Relaxed structures: WAl5

In WAl5, one Al atom in 40 (site 1 of 3) was replaced by Ti, V or Ru. All runs used one cell of 48 atoms, in which the atoms and the lattice relaxed.

Ti substituting for Al (site 1 of 3) in WAl5 (P6322), 1 in 40, relaxed in r2SCAN:
{"group": "P312", "cell": {"a": 9.742, "c": 8.844}, "sites": [["Al", "1b", 0, 0, 0.5], ["Al", "1c", "1/3", "2/3", 0], ["Al", "1f", "2/3", "1/3", 0.5], ["Al", "3j", 0.334, 0.167, 0], ["Al", "3j", 0.5, 0.0001, 0], ["Al", "3k", 0.1666, 0.3332, 0.5], ["Al", "3k", 0.5002, 0.0004, 0.5], ["Al", "6l", 0.0002, 0.3318, 0.7489], ["Al", "6l", 0.1681, 0.5005, 0.2502], ["Al", "6l", 0.1699, 0, 0.2505], ["Al", "6l", 0.5003, 0.1686, 0.2511], ["Ti", "1a", 0, 0, 0], ["W", "1d", "1/3", "2/3", 0.5], ["W", "1e", "2/3", "1/3", 0], ["W", "3j", 0.1679, 0.3358, 0], ["W", "3k", 0.3322, 0.1661, 0.5]]}

Ti substituting for Al (site 1 of 3) in WAl5 (P6322), 1 in 40, relaxed in PBEsol:
{"group": "P312", "cell": {"a": 9.751, "c": 8.838}, "sites": [["Al", "1a", 0, 0, 0], ["Al", "1d", "1/3", "2/3", 0.5], ["Al", "1e", "2/3", "1/3", 0], ["Al", "3j", 0.1665, 0.333, 0], ["Al", "3j", 0.5002, 0.0005, 0], ["Al", "3k", 0.3332, 0.1666, 0.5], ["Al", "3k", 0.5001, 0.0002, 0.5], ["Al", "6l", 0.0002, 0.3317, 0.2488], ["Al", "6l", 0.1684, 0.5002, 0.7502], ["Al", "6l", 0.1699, 0.0001, 0.7499], ["Al", "6l", 0.5, 0.169, 0.751], ["Ti", "1b", 0, 0, 0.5], ["W", "1c", "1/3", "2/3", 0], ["W", "1f", "2/3", "1/3", 0.5], ["W", "3j", 0.3321, 0.166, 0], ["W", "3k", 0.1679, 0.3357, 0.5]]}

Ti substituting for Al (site 1 of 3) in WAl5 (P6322), 1 in 40, relaxed in r2SCAN+SOC:
{"group": "P312", "cell": {"a": 9.741, "c": 8.844}, "sites": [["Al", "1a", 0, 0, 0], ["Al", "1d", "1/3", "2/3", 0.5], ["Al", "1e", "2/3", "1/3", 0], ["Al", "3j", 0.1666, 0.3332, 0], ["Al", "3j", 0.5002, 0.0004, 0], ["Al", "3k", 0.3339, 0.167, 0.5], ["Al", "3k", 0.5, 0.0001, 0.5], ["Al", "6l", 0.0002, 0.3317, 0.2489], ["Al", "6l", 0.1681, 0.5005, 0.7502], ["Al", "6l", 0.1699, 0, 0.7504], ["Al", "6l", 0.5002, 0.1686, 0.7511], ["Ti", "1b", 0, 0, 0.5], ["W", "1c", "1/3", "2/3", 0], ["W", "1f", "2/3", "1/3", 0.5], ["W", "3j", 0.3322, 0.1661, 0], ["W", "3k", 0.168, 0.336, 0.5]]}

Ti substituting for Al (site 1 of 3) in WAl5 (P6322), 1 in 40, relaxed in HSE06:
{"group": "P312", "cell": {"a": 9.762, "c": 8.836}, "sites": [["Al", "1a", 0, 0, 0], ["Al", "1c", "1/3", "2/3", 0], ["Al", "1f", "2/3", "1/3", 0.5], ["Al", "3j", 0.0003, 0.5002, 0], ["Al", "3j", 0.3332, 0.1666, 0], ["Al", "3k", 0.0001, 0.5, 0.5], ["Al", "3k", 0.1668, 0.3336, 0.5], ["Al", "6l", 0.0003, 0.1704, 0.2498], ["Al", "6l", 0.1692, 0.5003, 0.2489], ["Al", "6l", 0.3315, 0.0002, 0.7512], ["Al", "6l", 0.5003, 0.1686, 0.2498], ["Ti", "1b", 0, 0, 0.5], ["W", "1d", "1/3", "2/3", 0.5], ["W", "1e", "2/3", "1/3", 0], ["W", "3j", 0.1659, 0.3319, 0], ["W", "3k", 0.3355, 0.1677, 0.5]]}

V substituting for Al (site 1 of 3) in WAl5 (P6322), 1 in 40, relaxed in r2SCAN:
{"group": "P312", "cell": {"a": 9.726, "c": 8.823}, "sites": [["Al", "1a", 0, 0, 0], ["Al", "1c", "1/3", "2/3", 0], ["Al", "1f", "2/3", "1/3", 0.5], ["Al", "3j", 0.0007, 0.5003, 0], ["Al", "3j", 0.332, 0.166, 0], ["Al", "3k", 0.0001, 0.5, 0.5], ["Al", "3k", 0.1662, 0.3324, 0.5], ["Al", "6l", 0.0005, 0.1681, 0.2524], ["Al", "6l", 0.1684, 0.4993, 0.2493], ["Al", "6l", 0.3329, 0.0003, 0.7514], ["Al", "6l", 0.4992, 0.1678, 0.2503], ["V", "1b", 0, 0, 0.5], ["W", "1d", "1/3", "2/3", 0.5], ["W", "1e", "2/3", "1/3", 0], ["W", "3j", 0.1659, 0.3318, 0], ["W", "3k", 0.3344, 0.1672, 0.5]]}

V substituting for Al (site 1 of 3) in WAl5 (P6322), 1 in 40, relaxed in PBEsol:
{"group": "P312", "cell": {"a": 9.735, "c": 8.819}, "sites": [["Al", "1b", 0, 0, 0.5], ["Al", "1c", "1/3", "2/3", 0], ["Al", "1f", "2/3", "1/3", 0.5], ["Al", "3j", 0.3316, 0.1658, 0], ["Al", "3j", 0.5002, 0.0003, 0], ["Al", "3k", 0.1659, 0.3318, 0.5], ["Al", "3k", 0.5004, 0.0007, 0.5], ["Al", "6l", 0.0003, 0.3328, 0.7485], ["Al", "6l", 0.1682, 0.0006, 0.2472], ["Al", "6l", 0.1682, 0.499, 0.2497], ["Al", "6l", 0.4991, 0.1688, 0.2506], ["V", "1a", 0, 0, 0], ["W", "1d", "1/3", "2/3", 0.5], ["W", "1e", "2/3", "1/3", 0], ["W", "3j", 0.1671, 0.3341, 0], ["W", "3k", 0.3317, 0.1658, 0.5]]}

V substituting for Al (site 1 of 3) in WAl5 (P6322), 1 in 40, relaxed in r2SCAN+SOC:
{"group": "P312", "cell": {"a": 9.725, "c": 8.823}, "sites": [["Al", "1a", 0, 0, 0], ["Al", "1d", "1/3", "2/3", 0.5], ["Al", "1e", "2/3", "1/3", 0], ["Al", "3j", 0.166, 0.332, 0], ["Al", "3j", 0.5003, 0.0007, 0], ["Al", "3k", 0.3323, 0.1662, 0.5], ["Al", "3k", 0.5001, 0.0001, 0.5], ["Al", "6l", 0.0002, 0.3329, 0.2486], ["Al", "6l", 0.1679, 0.4992, 0.7498], ["Al", "6l", 0.1681, 0.0005, 0.7475], ["Al", "6l", 0.4993, 0.1684, 0.7507], ["V", "1b", 0, 0, 0.5], ["W", "1c", "1/3", "2/3", 0], ["W", "1f", "2/3", "1/3", 0.5], ["W", "3j", 0.3318, 0.1659, 0], ["W", "3k", 0.1672, 0.3345, 0.5]]}

V substituting for Al (site 1 of 3) in WAl5 (P6322), 1 in 40, relaxed in HSE06:
{"group": "P312", "cell": {"a": 9.746, "c": 8.812}, "sites": [["Al", "1a", 0, 0, 0], ["Al", "1d", "1/3", "2/3", 0.5], ["Al", "1e", "2/3", "1/3", 0], ["Al", "3j", 0.1656, 0.3313, 0], ["Al", "3j", 0.5003, 0.0007, 0], ["Al", "3k", 0.0001, 0.5001, 0.5], ["Al", "3k", 0.3318, 0.1659, 0.5], ["Al", "6l", 0.0003, 0.3327, 0.2484], ["Al", "6l", 0.168, 0.0005, 0.746], ["Al", "6l", 0.168, 0.4987, 0.7497], ["Al", "6l", 0.4991, 0.1687, 0.7507], ["V", "1b", 0, 0, 0.5], ["W", "1c", "1/3", "2/3", 0], ["W", "1f", "2/3", "1/3", 0.5], ["W", "3j", 0.3313, 0.1657, 0], ["W", "3k", 0.1682, 0.3364, 0.5]]}

Ru substituting for Al (site 1 of 3) in WAl5 (P6322), 1 in 40, relaxed in r2SCAN:
{"group": "P312", "cell": {"a": 9.742, "c": 8.792}, "sites": [["Al", "1b", 0, 0, 0.5], ["Al", "1c", "1/3", "2/3", 0], ["Al", "1f", "2/3", "1/3", 0.5], ["Al", "3j", 0.3303, 0.1652, 0], ["Al", "3j", 0.5001, 0.0002, 0], ["Al", "3k", 0.1656, 0.3312, 0.5], ["Al", "3k", 0.5004, 0.0009, 0.5], ["Al", "6l", 0.0002, 0.3336, 0.7489], ["Al", "6l", 0.1668, 0.0001, 0.244], ["Al", "6l", 0.1682, 0.4994, 0.2499], ["Al", "6l", 0.4978, 0.1681, 0.2495], ["Ru", "1a", 0, 0, 0], ["W", "1d", "1/3", "2/3", 0.5], ["W", "1e", "2/3", "1/3", 0], ["W", "3j", 0.1699, 0.3398, 0], ["W", "3k", 0.3319, 0.166, 0.5]]}
